Crystal record: Nd2Zn3Tl3 (Pmmm)

The starting structure is that of NdTl3 (Pm-3m), with half of the Tl replaced by Zn in one ordered arrangement.

Structure relaxed by PBE in the program VASP. Relaxed separately: the machine-learned potential PET-OMat-S.

Computing times, on virtual CPUs of a shared server
Method | k-points | One run
PBE (VASP) | 8×8×4 | 6.7 min on 16 CPUs
PET-OMat-S | n/a | under 1 s on 1 CPU
One run is the wall time to compute the 8-atom cell from scratch, at fixed geometry with those k-points, plus any analysis of its bands, orbitals and charges, which differs between methods.

A machine-learned potential finds that this structure, once disturbed, distorts and gains at least 18 meV per atom. The density of states is a broadened average over interpolated bands, and can be 20% or more from the value at the Fermi level itself. PBE: Without U the 4f levels lie too near the Fermi level. The spins were started parallel, and another order may lie lower. The k-mesh alone can make changes of about 3% in the density of states, so its trend here is hardly resolved.

The crystal is orthorhombic (Pmmm). Its primitive cell in JSON:
{"lattice_angstrom": [[0.0, -4.5175, 0.0], [0.0, 0.0, 4.7163], [-9.3887, 0.0, 0.0]], "species": ["Zn", "Zn", "Zn", "Nd", "Nd", "Tl", "Tl", "Tl"], "fractional": [[0.5, 0.0, 0.0], [0.5, 0.5, 0.761], [0.5, 0.5, 0.239], [0.0, 0.0, 0.7571], [0.0, 0.0, 0.2429], [0.0, 0.5, 0.0], [0.5, 0.0, 0.5], [0.0, 0.5, 0.5]]}

Formation energy (eV/atom): PBE gives −0.205, PET-OMat-S gives −0.232
Spin moment per atom (μB): PBE gives 0.94
Volume per atom (Å³): PBE gives 25.00, PET-OMat-S gives 24.58
Bulk modulus (GPa): PET-OMat-S gives 50
Density of states at E_F (states/eV per atom): PBE gives 1.28

It has no band gap in PBE, and the states at the Fermi level are mainly Nd f.

At 0 K, PET-OMat-S finds it unstable, with imaginary vibration in a supercell of 32 atoms (down to 28i cm⁻¹).